Computed properties of MgLuIn3Tl3 (P-4m2)

This crystal was derived from MgLuIn3Ga3 (P-4m2; itself made from LuIn3 by substitution) by replacing Ga by Tl.

Structure relaxed by PBEsol in the program VASP. Relaxed separately: the machine-learned potential PET-OMat-S.

Computing times, on virtual CPUs of a shared server
Method | k-points | One run
PBEsol (VASP) | 8×8×4 | 2.4 min on 2 CPUs
PET-OMat-S | n/a | under 1 s on 1 CPU
One run is the wall time to compute the 8-atom cell from scratch, at fixed geometry with those k-points, plus any analysis of its bands, orbitals and charges, which differs between methods.

The density of states is a broadened average over interpolated bands, and can be 20% or more from the value at the Fermi level itself.

Property | PBEsol | PET-OMat-S
Formation energy (eV/atom) | −0.130 | −0.115
Volume per atom (Å³) | 24.65 | 26.20
Bulk modulus (GPa) | n/a | 39
Density of states at E_F (states/eV per atom) | 0.51 | n/a

It has no band gap in PBEsol.

At 0 K, PET-OMat-S finds no imaginary vibration in a supercell of 32 atoms.

The crystal is tetragonal (P-4m2). Its primitive cell in POSCAR format:
MgLuIn3Tl3
1.0
4.5403 0 0
0 4.5403 0
0 0 9.5674
Mg Tl In Lu
1 3 3 1
Direct
0 0 0
0.5 0.5 0
0 0.5 0.2521
0.5 0 0.7479
0.5 0 0.2545
0.5 0.5 0.5
0 0.5 0.7455
0 0 0.5